Relaxed structures: ZrMoN2

In ZrMoN2, every Zr atom was replaced by Ti or Hf. Each began in the structure of ZrMoN2, and the atoms and the lattice relaxed within its symmetry.

ZrMoN2 (P-6m2), relaxed in TPSS (VASP):
{"group": "P-6m2", "cell": {"a": 3.654, "c": 4.472}, "sites": [["Mo", "1c", "1/3", "2/3", 0], ["N", "1a", 0, 0, 0], ["N", "1d", "1/3", "2/3", 0.5], ["Zr", "1b", 0, 0, 0.5]]}

ZrMoN2 (P-6m2), relaxed in optB88-vdW (SIESTA):
{"group": "P-6m2", "cell": {"a": 3.664, "c": 4.49}, "sites": [["Mo", "1c", "1/3", "2/3", 0], ["N", "1a", 0, 0, 0], ["N", "1d", "1/3", "2/3", 0.5], ["Zr", "1b", 0, 0, 0.5]]}

TiMoN2 (P-6m2), relaxed in r2SCAN (VASP):
{"group": "P-6m2", "cell": {"a": 3.511, "c": 4.269}, "sites": [["Mo", "1c", "1/3", "2/3", 0], ["N", "1a", 0, 0, 0], ["N", "1d", "1/3", "2/3", 0.5], ["Ti", "1b", 0, 0, 0.5]]}

TiMoN2 (P-6m2), relaxed in TPSS (VASP):
{"group": "P-6m2", "cell": {"a": 3.528, "c": 4.27}, "sites": [["Mo", "1c", "1/3", "2/3", 0], ["N", "1a", 0, 0, 0], ["N", "1d", "1/3", "2/3", 0.5], ["Ti", "1b", 0, 0, 0.5]]}

TiMoN2 (P-6m2), relaxed in optB88-vdW (SIESTA):
{"group": "P-6m2", "cell": {"a": 3.533, "c": 4.29}, "sites": [["Mo", "1c", "1/3", "2/3", 0], ["N", "1a", 0, 0, 0], ["N", "1d", "1/3", "2/3", 0.5], ["Ti", "1b", 0, 0, 0.5]]}

HfMoN2 (P-6m2), relaxed in TPSS (VASP):
{"group": "P-6m2", "cell": {"a": 3.636, "c": 4.436}, "sites": [["Hf", "1b", 0, 0, 0.5], ["Mo", "1c", "1/3", "2/3", 0], ["N", "1a", 0, 0, 0], ["N", "1d", "1/3", "2/3", 0.5]]}

HfMoN2 (P-6m2), relaxed in optB88-vdW (SIESTA):
{"group": "P-6m2", "cell": {"a": 3.644, "c": 4.465}, "sites": [["Hf", "1b", 0, 0, 0.5], ["Mo", "1c", "1/3", "2/3", 0], ["N", "1a", 0, 0, 0], ["N", "1d", "1/3", "2/3", 0.5]]}

TiMoN2 (P-6m2), held on the lattice of ZrMoN2, relaxed in r2SCAN (VASP):
{"group": "P-6m2", "cell": {"a": 3.641, "c": 4.473}, "sites": [["Mo", "1c", "1/3", "2/3", 0], ["N", "1a", 0, 0, 0], ["N", "1d", "1/3", "2/3", 0.5], ["Ti", "1b", 0, 0, 0.5]]}

TiMoN2 (P-6m2), held on the lattice of ZrMoN2, relaxed in PBEsol (VASP):
{"group": "P-6m2", "cell": {"a": 3.623, "c": 4.419}, "sites": [["Mo", "1c", "1/3", "2/3", 0], ["N", "1a", 0, 0, 0], ["N", "1d", "1/3", "2/3", 0.5], ["Ti", "1b", 0, 0, 0.5]]}

TiMoN2 (P-6m2), held on the lattice of ZrMoN2, relaxed in TPSS (VASP):
{"group": "P-6m2", "cell": {"a": 3.654, "c": 4.471}, "sites": [["Mo", "1c", "1/3", "2/3", 0], ["N", "1a", 0, 0, 0], ["N", "1d", "1/3", "2/3", 0.5], ["Ti", "1b", 0, 0, 0.5]]}

TiMoN2 (P-6m2), held on the lattice of ZrMoN2, relaxed in optB88-vdW (SIESTA):
{"group": "P-6m2", "cell": {"a": 3.664, "c": 4.49}, "sites": [["Mo", "1c", "1/3", "2/3", 0], ["N", "1a", 0, 0, 0], ["N", "1d", "1/3", "2/3", 0.5], ["Ti", "1b", 0, 0, 0.5]]}
